Relaxed structures: Sn3ZnS4

In Sn3ZnS4, every Sn atom was replaced by Ge, Cd or Pb. Each began in the structure of Sn3ZnS4, and the atoms and the lattice relaxed within its symmetry.

Ge3ZnS4 (R-3m), unstable to distortion according to a learned potential, relaxed in PBEsol:
{"group": "R-3m", "cell": {"a": 3.738, "c": 36.152}, "sites": [["Ge", "3b", 0, 0, 0.5], ["Ge", "6c", 0, 0, 0.2521], ["S", "6c", 0, 0, 0.1237], ["S", "6c", 0, 0, 0.3709], ["Zn", "3a", 0, 0, 0]]}

Ge3ZnS4 (R-3m), unstable to distortion according to a learned potential, relaxed in HSE06:
{"group": "R-3m", "cell": {"a": 3.777, "c": 36.661}, "sites": [["Ge", "3b", 0, 0, 0.5], ["Ge", "6c", 0, 0, 0.252], ["S", "6c", 0, 0, 0.1238], ["S", "6c", 0, 0, 0.3712], ["Zn", "3a", 0, 0, 0]]}

Cd3ZnS4 (R-3m), unstable to distortion according to a learned potential, relaxed in PBEsol:
{"group": "R-3m", "cell": {"a": 3.743, "c": 36.916}, "sites": [["Cd", "3b", 0, 0, 0.5], ["Cd", "6c", 0, 0, 0.2526], ["S", "6c", 0, 0, 0.1237], ["S", "6c", 0, 0, 0.3703], ["Zn", "3a", 0, 0, 0]]}

Cd3ZnS4 (R-3m), unstable to distortion according to a learned potential, relaxed in HSE06:
{"group": "R-3m", "cell": {"a": 3.785, "c": 37.286}, "sites": [["Cd", "3b", 0, 0, 0.5], ["Cd", "6c", 0, 0, 0.2524], ["S", "6c", 0, 0, 0.1238], ["S", "6c", 0, 0, 0.3706], ["Zn", "3a", 0, 0, 0]]}

Pb3ZnS4 (R-3m), unstable to distortion according to a learned potential, relaxed in HSE06:
{"group": "R-3m", "cell": {"a": 4.047, "c": 40.198}, "sites": [["Pb", "3b", 0, 0, 0.5], ["Pb", "6c", 0, 0, 0.2557], ["S", "6c", 0, 0, 0.1221], ["S", "6c", 0, 0, 0.3655], ["Zn", "3a", 0, 0, 0]]}

Ge3ZnS4 (R-3m), held on the lattice of Sn3ZnS4, relaxed in r2SCAN:
{"group": "R-3m", "cell": {"a": 3.974, "c": 39.209}, "sites": [["Ge", "3b", 0, 0, 0.5], ["Ge", "6c", 0, 0, 0.2521], ["S", "6c", 0, 0, 0.1238], ["S", "6c", 0, 0, 0.3707], ["Zn", "3a", 0, 0, 0]]}

Ge3ZnS4 (R-3m), held on the lattice of Sn3ZnS4, relaxed in PBEsol:
{"group": "R-3m", "cell": {"a": 3.927, "c": 38.814}, "sites": [["Ge", "3b", 0, 0, 0.5], ["Ge", "6c", 0, 0, 0.2521], ["S", "6c", 0, 0, 0.1238], ["S", "6c", 0, 0, 0.3707], ["Zn", "3a", 0, 0, 0]]}

Ge3ZnS4 (R-3m), held on the lattice of Sn3ZnS4, relaxed in HSE06:
{"group": "R-3m", "cell": {"a": 3.98, "c": 39.184}, "sites": [["Ge", "3b", 0, 0, 0.5], ["Ge", "6c", 0, 0, 0.252], ["S", "6c", 0, 0, 0.1239], ["S", "6c", 0, 0, 0.371], ["Zn", "3a", 0, 0, 0]]}
